Relaxed structures: In2Ga3AlAs6

A uniaxial stress strained In2Ga3AlAs6 along [100]. Positive strain is tensile. Indices refer to the conventional cell of the ordered crystal (Cm). The atoms and the rest of the lattice relaxed, so that the only stress is the imposed one.

In2Ga3AlAs6 (Cm), relaxed in PBEsol (VASP):
{"group": "Cm", "cell": {"a": 13.623, "b": 4.103, "c": 11.628, "beta": 115.26}, "sites": [["Al", "2a", 0.0018, 0, 0.4955], ["As", "2a", 0.0034, 0.5, 0.3739], ["As", "2a", 0.0044, 0.5, 0.873], ["As", "2a", 0.1592, 0, 0.7094], ["As", "2a", 0.1741, 0, 0.2199], ["As", "2a", 0.3248, 0.5, 0.0458], ["As", "2a", 0.3346, 0.5, 0.5272], ["Ga", "2a", 0.1662, 0.5, 0.8342], ["Ga", "2a", 0.1675, 0.5, 0.3331], ["Ga", "2a", 0.3331, 0, 0.1711], ["In", "2a", 0.0005, 0, 0.006], ["In", "2a", 0.3304, 0, 0.661]]}

In2Ga3AlAs6 (Cm), -2% uniaxial strain along [100], relaxed in PBEsol (VASP):
{"group": "Cm", "cell": {"a": 13.351, "b": 4.114, "c": 11.666, "beta": 114.82}, "sites": [["Al", "2a", 0.0029, 0, 0.4956], ["As", "2a", 0.0028, 0.5, 0.3745], ["As", "2a", 0.0034, 0.5, 0.873], ["As", "2a", 0.1584, 0, 0.7101], ["As", "2a", 0.1735, 0, 0.2203], ["As", "2a", 0.3242, 0.5, 0.0464], ["As", "2a", 0.3338, 0.5, 0.5272], ["Ga", "2a", 0.1672, 0.5, 0.8342], ["Ga", "2a", 0.1677, 0.5, 0.3324], ["Ga", "2a", 0.3338, 0, 0.1708], ["In", "2a", 0.0015, 0, 0.0055], ["In", "2a", 0.3309, 0, 0.66]]}

In2Ga3AlAs6 (Cm), -1% uniaxial strain along [100], relaxed in PBEsol (VASP):
{"group": "Cm", "cell": {"a": 13.487, "b": 4.109, "c": 11.647, "beta": 115.05}, "sites": [["Al", "2a", 0.0023, 0, 0.4955], ["As", "2a", 0.0031, 0.5, 0.3741], ["As", "2a", 0.004, 0.5, 0.8731], ["As", "2a", 0.1588, 0, 0.7097], ["As", "2a", 0.1739, 0, 0.2202], ["As", "2a", 0.3245, 0.5, 0.046], ["As", "2a", 0.3342, 0.5, 0.5272], ["Ga", "2a", 0.1667, 0.5, 0.8341], ["Ga", "2a", 0.1676, 0.5, 0.3328], ["Ga", "2a", 0.3334, 0, 0.1709], ["In", "2a", 0.001, 0, 0.0058], ["In", "2a", 0.3307, 0, 0.6605]]}

In2Ga3AlAs6 (Cm), +1% uniaxial strain along [100], relaxed in PBEsol (VASP):
{"group": "Cm", "cell": {"a": 13.759, "b": 4.098, "c": 11.61, "beta": 115.46}, "sites": [["Al", "2a", 0.4987, 0.5, 0.5045], ["As", "2a", 0.1651, 0, 0.4729], ["As", "2a", 0.1749, 0, 0.9545], ["As", "2a", 0.3257, 0.5, 0.7803], ["As", "2a", 0.3405, 0.5, 0.2909], ["As", "2a", 0.4952, 0, 0.1271], ["As", "2a", 0.4963, 0, 0.6263], ["Ga", "2a", 0.1672, 0.5, 0.8287], ["Ga", "2a", 0.3326, 0, 0.6666], ["Ga", "2a", 0.3342, 0, 0.1658], ["In", "2a", 0.1698, 0.5, 0.3386], ["In", "2a", 0.4999, 0.5, 0.9938]]}

In2Ga3AlAs6 (Cm), +2% uniaxial strain along [100], relaxed in PBEsol (VASP):
{"group": "Cm", "cell": {"a": 13.896, "b": 4.094, "c": 11.592, "beta": 115.64}, "sites": [["Al", "2a", 0.4991, 0.5, 0.5044], ["As", "2a", 0.1648, 0, 0.4729], ["As", "2a", 0.1747, 0, 0.9547], ["As", "2a", 0.3255, 0.5, 0.7806], ["As", "2a", 0.3401, 0.5, 0.2911], ["As", "2a", 0.4948, 0, 0.1273], ["As", "2a", 0.4961, 0, 0.6265], ["Ga", "2a", 0.1673, 0.5, 0.8285], ["Ga", "2a", 0.3326, 0, 0.6664], ["Ga", "2a", 0.3346, 0, 0.1657], ["In", "2a", 0.0004, 0, 0.9936], ["In", "2a", 0.1701, 0.5, 0.3382]]}

In2Ga3AlAs6 (Cm), +2% uniaxial strain along [100], other dimensions held, relaxed in PBEsol (VASP):
{"group": "Cm", "cell": {"a": 13.896, "b": 4.103, "c": 11.671, "beta": 115.7}, "sites": [["Al", "2a", 0.499, 0.5, 0.5044], ["As", "2a", 0.1649, 0, 0.4728], ["As", "2a", 0.1746, 0, 0.9547], ["As", "2a", 0.3256, 0.5, 0.7806], ["As", "2a", 0.3402, 0.5, 0.2911], ["As", "2a", 0.4949, 0, 0.1272], ["As", "2a", 0.4962, 0, 0.6264], ["Ga", "2a", 0.1673, 0.5, 0.8286], ["Ga", "2a", 0.3326, 0, 0.6664], ["Ga", "2a", 0.3345, 0, 0.1658], ["In", "2a", 0.0002, 0, 0.9938], ["In", "2a", 0.17, 0.5, 0.3383]]}
